Computed properties of Co3NiTe4 (P2/m)

Co3NiTe4 was built from Mn3PdTe4 (P2/m; itself made from MnTe by substitution) by replacing Mn by Co, then replacing Pd by Ni.

How was it computed?
Structure relaxed by PBE in the program VASP. Relaxed separately: the machine-learned potential MACE-MPA-0.

Computing times, on virtual CPUs of a shared server
Method | k-points | One run
PBE (VASP) | 7×9×5 | 82 s on 6 CPUs
MACE-MPA-0 | n/a | under 1 s on 1 CPU
One run is the wall time to compute the 8-atom cell from scratch, at fixed geometry with those k-points, plus any analysis of its bands, orbitals and charges, which differs between methods.

The density of states is a broadened average over interpolated bands, and can be 20% or more from the value at the Fermi level itself. The properties listed below are for a state with no moment on Co or Ni.

Where are the atoms?
The crystal is monoclinic, P2/m (No. 10), with a = 5.287 Å, b = 3.948 Å, c = 6.827 Å, β = 90.1°. Its sites are Co 1d (1/2, 0, 0), 1f (0, 1/2, 1/2), 1h (1/2, 1/2, 1/2); Ni 1a (0, 0, 0); Te 2n (0.742, 1/2, 0.170), 2m (0.253, 0, 0.337).

What does the calculation predict?
Property | PBE | MACE-MPA-0
Formation energy (eV/atom) | −0.087 | −0.107
Volume per atom (Å³) | 17.81 | 18.00
Bulk modulus (GPa) | n/a | 89
Density of states at E_F (states/eV per atom) | 0.92 | n/a

It has no band gap in PBE, and the states at the Fermi level are mainly Co d. Local-orbital PBE in the program SIESTA disagrees on the formation energy, giving 0.093 eV/atom.

What is known of its stability?
At 0 K, MACE-MPA-0 finds no imaginary vibration in a supercell of 64 atoms.